AlPO2S2 (P1)

This crystal was built from GaPO2S2 (P1) by replacing Ga by Al.

VASP relaxed the cell in HSE06, with PBE PAW potentials (O, Al, P, S), a 520 eV cutoff, Gaussian smearing of 0.02 eV, 25% exact exchange screened at 0.2 1/Å, and energies, forces and stresses corrected to twice the k-points along each axis by r2SCAN's change. A copy was also relaxed with r2SCAN (VASP) and the machine-learned potential SevenNet-0.

Computing times, on virtual CPUs of a shared Intel Xeon server
Method | k-points | One run
HSE06 (VASP) | 3×3×3 | 3 min on 2 CPUs
r2SCAN (VASP) | 6×5×5 | 3.2 min on 1 CPU
MS2 (VASP) | 6×5×5 | 4.6 min on 1 CPU
DD-RSH-CAM (VASP) | 4×3×3 | 3.6 min on 4 CPUs
HSE06+BSE (VASP) | 7×6×6 | 23 min on 16 CPUs
SevenNet-0 | n/a | under 1 s on 1 CPU
One run is the wall time to compute the 6-atom cell from scratch, at fixed geometry with those k-points, plus any analysis of its bands, orbitals and charges, which differs between methods. One run of DD-RSH-CAM (VASP) leaves out the run for its permittivity. Semilocal runs correct the energies, forces and stresses of HSE06 (VASP) for a coarse k-mesh, and a single run's time leaves them out. The time of a method with +BSE in its name includes its semilocal bands and screening, but not the run whose gap it borrows.

The formation energy's elemental references include orthorhombic P and the S8 molecule. The HSE06 k-mesh is coarse, which can put its gap about 0.05 eV off.

The crystal is triclinic (P1). Its primitive cell in extended XYZ format, in Å:
6
Lattice="5.1876 -0.1773 -0.2185 -2.2575 4.9702 0.0043 -2.3371 -1.3961 4.7629" pbc="T T T"
O -0.828 -1.064 3.879
O 1.593 -0.715 3.526
P 0.24 -0.005 3.575
S -0.153 1.093 1.933
S 2.499 2.728 0.352
Al 0.575 3.419 4.454

Band gap (eV): HSE06 gives 4.66, r2SCAN gives 3.88
Formation energy (eV/atom): HSE06 gives −1.666, r2SCAN gives −1.730, SevenNet-0 gives −1.529
Volume per atom (Å³): HSE06 gives 19.62, r2SCAN gives 19.26, SevenNet-0 gives 19.83
Bulk modulus (GPa): SevenNet-0 gives 22
Harmonic-mean electron mass (m_e): r2SCAN gives 0.857
Harmonic-mean hole mass (m_e): r2SCAN gives 1.41

In HSE06 the gap is indirect. The hybrid DD-RSH-CAM in the program VASP disagrees on the band gap, giving 6.01 eV. Excitons were added by the Bethe-Salpeter equation (HSE06+BSE, in VASP), on r2SCAN bands moved rigidly to the gap of HSE06. In tests, such excitons' binding energies lay 10 to 90% above those of published calculations. The ions are held still. In a polar crystal their screening weakens the real binding, at times severalfold if it is well under 1 eV. The equation's k-mesh and limited bands can put its refractive index 5% off, or 10% near the absorption edge. HSE06's gap is often 1 to 3 eV too narrow in a wide-gap crystal, and about 1 eV in a thin film, which puts the excitons too low by as much, and an index up to 15% too high. In HSE06+BSE, the lowest direct exciton's binding energy is 1.39 eV and the mean refractive index at 589 nm is 1.98. The binding energy counts from the smallest direct gap, and that exciton is dark or weak.

At 0 K, PBEsol in the program Quantum ESPRESSO finds no imaginary vibration at the zone centre.